Trigonal TaV2N3 from first principles

TaV2N3 was derived from TaNb2N3 (R32; itself made from NbN by substitution) by replacing Nb by V.

Method
PBEsol: plane-wave DFT (VASP), gave the structure
PET-OMAD-S: machine-learned potential, relaxed for itself

Computing times, on virtual CPUs of a shared Intel Xeon server
Method | k-points | One run
PBEsol (VASP) | 10×10×10 | 70 s on 1 CPU
PET-OMAD-S | n/a | under 1 s on 1 CPU
One run is the wall time to compute the 6-atom cell from scratch, at fixed geometry with those k-points, plus any analysis of its bands, orbitals and charges, which differs between methods.

The thermal expansion is from quasi-harmonic theory to first order, for the perfect crystal. Against 85 measured crystals, PBEsol's mean coefficient was typically 8% off in insulators and 12% in metals, mostly too low, and one time in ten a quarter off or more. The phonons were computed in supercells, with k-meshes of their own and a smearing of 0.3 eV. The learned potential's expansion is only a rough guide: typically 10% off PBEsol's, and at times a third or more. A metal's electrons add a small part, which the learned potential leaves out. Against 17 measured crystals, PBEsol was typically 15% off along one axis, and one time in ten a third off or more. The c axis is each cell's own axis of highest symmetry.

Properties
Property | Method and value
Formation energy (eV/atom) | PBEsol gives −1.362, PET-OMAD-S gives −1.366
Volume per atom (Å³) | PBEsol gives 9.21, PET-OMAD-S gives 9.20
Mean linear thermal expansion coefficient at 300 K (10⁻⁶/K) | PBEsol gives 4.51, PET-OMAD-S gives 5.40
Thermal expansion coefficient across the c axis at 300 K (10⁻⁶/K) | PBEsol gives 4.86, PET-OMAD-S gives 5.04

It has no band gap in PBEsol, and the states at the Fermi level are mainly V d.

Stability
At 0 K, PBEsol finds no imaginary vibration at the zone centre.

Structure
The crystal is trigonal (R32). Its primitive cell in extended XYZ format, in Å:
6
Lattice="2.4247 1.3999 2.7132 -2.4247 1.3999 2.7132 0 -2.7998 2.7132" pbc="T T T"
N -1.595 0 4.07
N 0.797 1.381 4.07
N 0.797 -1.381 4.07
V 0 0 5.409
V 0 0 2.731
Ta 0 0 0